Crystal record: WRe7 (Pmmm)

This crystal was built from WMo7 (P2/m; itself made from Mo by substitution) by replacing Mo by Re.

How was it computed?
Structure relaxed by PBEsol in the program VASP. Also run on that structure: SCAN (VASP). Relaxed separately: the machine-learned potential PET-OMat-S.

Computing times, on virtual CPUs of a shared server
Method | k-points | One run
PBEsol (VASP) | 15×5×8 | 7.2 min on 2 CPUs
SCAN (VASP) | 15×5×8 | 5 min on 6 CPUs
PET-OMat-S | n/a | under 1 s on 1 CPU
One run is the wall time to compute the 8-atom cell from scratch, at fixed geometry with those k-points, plus any analysis of its bands, orbitals and charges, which differs between methods.

The cell's proportions changed by 41% as it relaxed. The density of states is a broadened average over interpolated bands, and can be 20% or more from the value at the Fermi level itself.

Where are the atoms?
Orthorhombic, Pmmm (No. 47), with a = 2.754 Å, b = 5.505 Å, c = 7.796 Å
Re 1a (0, 0, 0), 4v (1/2, 0.247, 0.255), 1g (0, 1/2, 1/2), 1c (0, 0, 1/2)
W 1e (0, 1/2, 0)

What is known of its stability?
At 0 K, PET-OMat-S finds no imaginary vibration in a supercell of 64 atoms. In PBEsol it is unstable against its elements.

What does the calculation predict?
Method | Formation energy (eV/atom) | Volume per atom (Å³) | Bulk modulus (GPa) | Density of states at E_F (states/eV per atom)
PBEsol | 0.101 | 14.77 | n/a | 0.81
PET-OMat-S | 0.104 | 15.26 | 328 | n/a
SCAN | n/a | n/a | n/a | 0.69

It has no band gap in PBEsol, and the states at the Fermi level are mainly Re d.